Relaxed structures: SnGe4Si

In SnGe4Si, every Si atom was replaced by C or Pb. Each began in the structure of SnGe4Si, and the atoms and the lattice relaxed within its symmetry.

SnGe4Si (P3m1), relaxed in PBE (SIESTA):
{"group": "P3m1", "cell": {"a": 4.176, "c": 10.269}, "sites": [["Ge", "1a", 0, 0, 0.0117], ["Ge", "1b", "1/3", "2/3", 0.6486], ["Ge", "1c", "2/3", "1/3", 0.0915], ["Ge", "1c", "2/3", "1/3", 0.3381], ["Si", "1b", "1/3", "2/3", 0.4112], ["Sn", "1a", 0, 0, 0.7489]]}

SnGe4C (P3m1), relaxed in PBE (SIESTA):
{"group": "P3m1", "cell": {"a": 3.968, "c": 9.934}, "sites": [["C", "1b", "1/3", "2/3", 0.4144], ["Ge", "1a", 0, 0, 0.0132], ["Ge", "1b", "1/3", "2/3", 0.6162], ["Ge", "1c", "2/3", "1/3", 0.1043], ["Ge", "1c", "2/3", "1/3", 0.3596], ["Sn", "1a", 0, 0, 0.7422]]}

SnGe4Pb (P3m1), relaxed in PBE (SIESTA):
{"group": "P3m1", "cell": {"a": 4.369, "c": 10.804}, "sites": [["Ge", "1a", 0, 0, 0.0107], ["Ge", "1b", "1/3", "2/3", 0.6718], ["Ge", "1c", "2/3", "1/3", 0.081], ["Ge", "1c", "2/3", "1/3", 0.3145], ["Pb", "1b", "1/3", "2/3", 0.4135], ["Sn", "1a", 0, 0, 0.7585]]}
